Crystal record: Sr2TiMnO6 (Fm-3m)

The starting structure is Materials Project mp-1218686.

VASP relaxed the atoms and the lattice in PBE+U, with PBE PAW potentials (O, Ti_pv, Mn_pv, Sr_sv), a 520 eV cutoff, Gaussian smearing of 0.05 eV, U = 3.9 eV on Mn d and 5×5×5 k-points along the computed cell's own vectors. r2SCAN was run once at that geometry, with no U, from the same starting spins. The spins are collinear and spin–orbit coupling is left out, so no moment has an orbital part. An atom's moment is the part within a sphere round it, so the atoms' moments needn't add up to the cell's. In a test, such moments on V to Ni lay typically 0.2 to 0.4 μB from measured ordered moments. In a test, a search of spin orders like the one below ended with antiparallel spins for three in four known antiferromagnets, and with parallel ones for seven in eight ferromagnets.

Computing times, on virtual CPUs of a shared Intel Xeon server
Method | k-points | Work | Runs | Total CPU time
PBE+U (VASP) | 5×5×5 | 1 cell of 20 atoms, relaxed | 7 | 74 min
r2SCAN (VASP) | 5×5×5 | 1 cell of 20 atoms, fixed geometry | 1 | 35 min
A total includes any relaxation, mostly from another method's geometry, and further runs for band edges, spin states, other properties or references, whose cells and meshes can differ.

The PBE+U formation energy is against the pure elements, each relaxed by the same method but with no U on Mn. It includes the fitted corrections of Wang et al. (2021) that the Materials Project uses: −0.687 eV for each O and −1.668 eV for each Mn. In a test on known compounds, such values lay typically 0.05 eV per atom from measured enthalpies, and over 0.18 in one case of ten. It doesn't show whether the crystal is stable against other compounds.

The crystal is cubic (Fm-3m). Its 20-atom cell in JSON:
{"lattice_angstrom": [[-3.893, 3.893, 0.0], [3.893, 0.0, 3.893], [7.7859, 3.893, -3.893]], "species": ["O", "O", "O", "O", "O", "O", "O", "O", "O", "O", "O", "O", "Ti", "Ti", "Mn", "Mn", "Sr", "Sr", "Sr", "Sr"], "fractional": [[0.8764, 0.1236, 0.1236], [0.6236, 0.3764, 0.3764], [0.3708, 0.1236, 0.1236], [0.1292, 0.3764, 0.3764], [0.8764, 0.6292, 0.1236], [0.6236, 0.8708, 0.3764], [0.3764, 0.6236, 0.6236], [0.1236, 0.8764, 0.8764], [0.8708, 0.6236, 0.6236], [0.6292, 0.8764, 0.8764], [0.3764, 0.1292, 0.6236], [0.1236, 0.3708, 0.8764], [0.75, 0.25, 0.25], [0.25, 0.75, 0.75], [0.0, 0.0, 0.0], [0.5, 0.5, 0.5], [0.125, 0.875, 0.375], [0.375, 0.625, 0.125], [0.625, 0.375, 0.875], [0.875, 0.125, 0.625]]}

Spin moments in μB, in the same order of atoms:
PBE+U: −0.01 0.01 −0.01 0.01 −0.01 0.01 0.01 −0.01 0.01 −0.01 0.01 −0.01 0.00 0.00 2.99 −2.99 0.00 0.00 0.00 0.00
r2SCAN: 0.02 −0.02 0.02 −0.02 0.02 −0.02 −0.02 0.02 −0.02 0.02 −0.02 0.02 0.00 0.00 2.77 −2.77 0.00 0.00 0.00 0.00

Property | Method and value
Net spin moment of the 20-atom cell | PBE+U gives 0.00 μB, r2SCAN gives 0.00 μB
Formation energy | PBE+U gives −3.033 eV/atom
Volume | PBE+U gives 11.80 Å³ per atom

In PBE+U the state given has antiparallel spins that cancel, and a gap at the computed k-points. Its spins started with sizes of 5 μB on Mn. The cell was doubled to hold this order. The crystal was first relaxed from a start with parallel spins, and two other patterns of signs were then tried at that geometry. The lower lay 18 meV per atom of Mn below the first state, so it was relaxed in its turn and is the one given. The first had parallel spins, with a net moment of 6.00 μB for this cell. An order that wasn't tried may lie lower. The relaxation kept the symmetry of the atoms and their starting spins. Any distortions of under 0.02 Å were then averaged out.